Sr3CaNb2O9 (P-3m1)

This crystal was built from Ba3MgNb2O9 (P-3m1) by replacing Ba by Sr, then replacing Mg by Ca.

The DFT code relaxed the cell in PBE, with the DFT code's soft PAW datasets, plane waves to 420 eV, Gaussian smearing of 0.02 eV. A copy was also relaxed with the machine-learned potential MACE-MPA-0+D3(BJ) and r2SCAN+rVV10.

Computing times, on virtual CPUs of a shared Intel Xeon (Granite Rapids) server
Method | k-points | One run
PBE | 5×5×3 | 18 s on 1 CPU
r2SCAN+rVV10 | 5×5×3 | 43 s on 1 CPU
MACE-MPA-0+D3(BJ) | n/a | under 1 s on 1 CPU
One run is the wall time to compute the 15-atom cell from scratch, at fixed geometry with those k-points, plus any analysis of its bands, orbitals and charges, which differs between methods.

A machine-learned potential finds that this structure, once disturbed, distorts and gains at least 39 meV per atom.

The crystal is trigonal, P-3m1 (No. 164), with a = 5.814 Å, c = 7.472 Å. Its sites are O 6i (0.1708, 0.3417, 0.304), 3e (0, 1/2, 0); Ca 1b (0, 0, 1/2); Nb 2d (1/3, 2/3, 0.177); Sr 1a (0, 0, 0), 2d (2/3, 1/3, 0.280). Ca has 6 O at 2.26 Å; Nb has 6 O at 1.89 to 2.14 Å.

Property | PBE | MACE-MPA-0+D3(BJ) | r2SCAN+rVV10
Band gap (eV) | 2.96 | n/a | 3.39
Formation energy (eV/atom) | −2.913 | −3.085 | −3.244
Volume per atom (Å³) | 14.58 | 14.42 | 13.99
Harmonic-mean electron mass (m_e) | 0.782 | n/a | 0.727
Harmonic-mean hole mass (m_e) | 1.68 | n/a | 1.50
Highest TO phonon at Γ (cm⁻¹) | 833 | 846 | n/a

In PBE the gap is indirect; the valence edge is mainly O p; the conduction edge is mainly Nb d.

At 0 K, PBE finds it unstable, with imaginary vibration at the zone centre (down to 157i cm⁻¹).